Relaxed structures: Cs2PbO3

In Cs2PbO3, every Cs atom was replaced by K or Rb. Each began in the structure of Cs2PbO3, and the atoms and the lattice relaxed within its symmetry.

Rb2PbO3 (Cmcm), held on the lattice of Cs2PbO3, relaxed in PBEsol (GPAW):
{"group": "Cmcm", "cell": {"a": 11.265, "b": 7.755, "c": 6.058}, "sites": [["O", "4c", 0, 0.3546, 0.75], ["O", "8e", 0.1272, 0, 0], ["Pb", "4c", 0, 0.0905, 0.75], ["Rb", "8g", 0.1619, 0.3597, 0.25]]}
